Computed properties of ScNbS4 (I41/a)

This crystal was derived from LaVO4 (I41/a) by replacing O by S, then replacing V by Nb, then replacing La by Sc.

Method
Structure relaxed by HSE06 in the program VASP. Relaxed separately: r2SCAN (VASP) and the machine-learned potential PET-OMAD-S.

Computing times, on virtual CPUs of a shared Intel Xeon server
Method | k-points | One run
HSE06 (VASP) | 3×3×3 | 7 min on 16 CPUs
r2SCAN (VASP) | 4×4×4 | 2.4 min on 2 CPUs
LAK (VASP) | 4×4×4 | 6.8 min on 1 CPU
MN12-SX (VASP) | 3×3×3 | 5.4 min on 16 CPUs
PET-OMAD-S | n/a | under 1 s on 1 CPU
One run is the wall time to compute the 12-atom cell from scratch, at fixed geometry with those k-points, plus any analysis of its bands, orbitals and charges, which differs between methods. Semilocal runs correct the energies, forces and stresses of HSE06 (VASP) for a coarse k-mesh, and a single run's time leaves them out.

A machine-learned potential finds that this structure, once disturbed, distorts and gains at least 90 meV per atom. The formation energy's elemental references include the S8 molecule. The HSE06 k-mesh is coarse, which can put its gap about 0.05 eV off.

Properties
Property | Method and value
Band gap (eV) | HSE06 gives 1.37, r2SCAN gives 0.83
Formation energy (eV/atom) | HSE06 gives −1.182, r2SCAN gives −1.290, PET-OMAD-S gives −1.139
Volume per atom (Å³) | HSE06 gives 20.68, r2SCAN gives 20.93, PET-OMAD-S gives 19.81
Harmonic-mean electron mass (m_e) | HSE06 gives 1.007, r2SCAN gives 1.102

In HSE06 the conduction edge is mainly Nb d. HLE16 in the program VASP disagrees on the harmonic-mean electron mass, giving 1.651 m_e. PBEsol in the program VASP disagrees on the band gap, giving 0.41 eV.

Stability
At 0 K, PET-OMAD-S finds it unstable against strain.

Structure
The crystal is tetragonal (I41/a). Its primitive cell in fractional coordinates:
a, b, c = 6.105, 6.105, 7.936 Å; α, β, γ = 112.62°, 67.38°, 90°
S 0.6127 0.993 0.3294
S 0.1373 0.757 0.1706
S 0.4136 0.1373 0.8294
S 0.3364 0.6127 0.6706
S 0.0579 0.3364 0.3294
S 0.6921 0.4136 0.1706
S 0.757 0.6921 0.8294
S 0.993 0.0579 0.6706
Nb 0.25 0.25 0.5
Nb 0.5 0.5 0
Sc 0.75 0.75 0.5
Sc 0 0 0